Relaxed structures: Ge7Si5

One point defect at a time was put into Ge7Si5: Si vacancy (site 3 of 5); Si vacancy (site 5 of 5). The perfect cell has 24 atoms. Its lattice was held, and the atoms relaxed.

Ge7Si5 (R3), relaxed in PBEsol (GPAW):
{"group": "R3", "cell": {"a": 6.804, "c": 19.449}, "sites": [["Ge", "3a", 0, 0, 0.0224], ["Ge", "9b", 0.0013, 0.3346, 0.1862], ["Ge", "9b", 0.0057, 0.3344, 0.3132], ["Si", "3a", 0, 0, 0.1461], ["Si", "3a", 0, 0, 0.355], ["Si", "3a", 0, 0, 0.4768], ["Si", "3a", 0, 0, 0.6897], ["Si", "3a", 0, 0, 0.8116]]}

A neutral Si vacancy (site 3 of 5) in Ge7Si5 (R3), 24-atom cell, relaxed in r2SCAN (VASP):
23
Lattice="3.3939 5.8784 0 3.3939 -5.8784 0 0 -3.9189 -12.9535" pbc="T T T"
Ge 2.275 -3.934 -12.539
Ge 5.663 -1.942 -12.539
Ge 2.244 -0.003 -12.539
Ge 2.245 -3.929 -10.029
Ge 5.674 -1.97 -10.029
Ge 2.263 0.021 -10.029
Si 3.394 -1.959 -9.268
Si 3.394 -5.878 -9.211
Si 3.394 1.959 -9.147
Ge 3.394 -1.959 -6.863
Si 3.394 -5.878 -6.85
Ge 1.981 -3.95 -6.192
Ge 5.825 -2.188 -6.192
Ge 2.376 0.26 -6.192
Ge 2.217 -3.917 -3.684
Ge 5.678 -2 -3.684
Ge 2.287 0.039 -3.684
Si 3.394 -5.878 -2.915
Si 3.394 -1.959 -2.872
Si 3.394 1.959 -2.746
Ge 3.394 -5.878 -0.484
Si 3.394 -1.959 -0.456
Si 3.394 1.959 -0.372

A neutral Si vacancy (site 3 of 5) in Ge7Si5 (R3), 24-atom cell, relaxed in PBEsol (GPAW):
23
Lattice="3.4018 5.8921 0 3.4018 -5.8921 0 0 -3.9281 -12.9659" pbc="T T T"
Ge 2.267 -3.948 -12.534
Ge 5.688 -1.954 -12.534
Ge 2.25 0.011 -12.534
Ge 2.224 -3.94 -10.012
Ge 5.702 -1.996 -10.012
Ge 2.28 0.044 -10.012
Si 3.402 -1.964 -9.265
Si 3.402 -5.892 -9.202
Si 3.402 1.964 -8.998
Si 3.402 -5.892 -6.835
Ge 3.402 -1.964 -6.844
Ge 1.886 -3.96 -6.258
Ge 5.888 -2.278 -6.258
Ge 2.431 0.346 -6.258
Ge 2.205 -3.922 -3.724
Ge 5.695 -2.021 -3.724
Ge 2.305 0.051 -3.724
Si 3.402 -5.892 -2.963
Si 3.402 -1.964 -2.895
Si 3.402 1.964 -2.736
Ge 3.402 -5.892 -0.516
Si 3.402 -1.964 -0.467
Si 3.402 1.964 -0.353

A neutral Si vacancy (site 5 of 5) in Ge7Si5 (R3), 24-atom cell, relaxed in r2SCAN (VASP):
23
Lattice="3.3939 5.8784 0 3.3939 -5.8784 0 0 -3.9189 -12.9535" pbc="T T T"
Ge 2.309 -3.896 -12.499
Ge 5.614 -1.931 -12.499
Ge 2.259 -0.051 -12.499
Ge 2.317 -3.831 -10.009
Ge 5.553 -1.956 -10.009
Ge 2.311 -0.091 -10.009
Si 3.394 1.959 -9.253
Si 3.394 -5.878 -9.243
Ge 3.394 -1.959 -7.262
Si 3.394 -5.878 -6.894
Si 3.394 1.959 -6.902
Ge 2.277 -3.891 -6.148
Ge 5.625 -1.96 -6.148
Ge 2.279 -0.027 -6.148
Ge 2.275 -3.897 -3.642
Ge 5.632 -1.96 -3.642
Ge 2.275 -0.021 -3.642
Si 3.394 -5.878 -2.848
Si 3.394 -1.959 -2.765
Si 3.394 1.959 -2.838
Si 3.394 1.959 -0.456
Ge 3.394 -5.878 -0.398
Si 3.394 -1.959 -0.371

A neutral Si vacancy (site 5 of 5) in Ge7Si5 (R3), 24-atom cell, relaxed in PBEsol (GPAW):
23
Lattice="3.4018 5.8921 0 3.4018 -5.8921 0 0 -3.9281 -12.9659" pbc="T T T"
Ge 2.323 -3.885 -12.468
Ge 5.605 -1.938 -12.468
Ge 2.277 -0.069 -12.468
Ge 2.387 -3.726 -9.946
Ge 5.435 -1.962 -9.946
Ge 2.383 -0.204 -9.946
Si 3.402 -5.892 -9.289
Si 3.402 1.964 -9.292
Ge 3.402 -1.964 -7.433
Si 3.402 -5.892 -6.932
Si 3.402 1.964 -6.933
Ge 2.299 -3.877 -6.182
Ge 5.61 -1.963 -6.182
Ge 2.296 -0.052 -6.182
Ge 2.292 -3.898 -3.664
Ge 5.631 -1.958 -3.664
Ge 2.282 -0.036 -3.664
Si 3.402 1.964 -2.866
Si 3.402 -5.892 -2.837
Si 3.402 -1.964 -2.73
Si 3.402 1.964 -0.481
Ge 3.402 -5.892 -0.366
Si 3.402 -1.964 -0.328
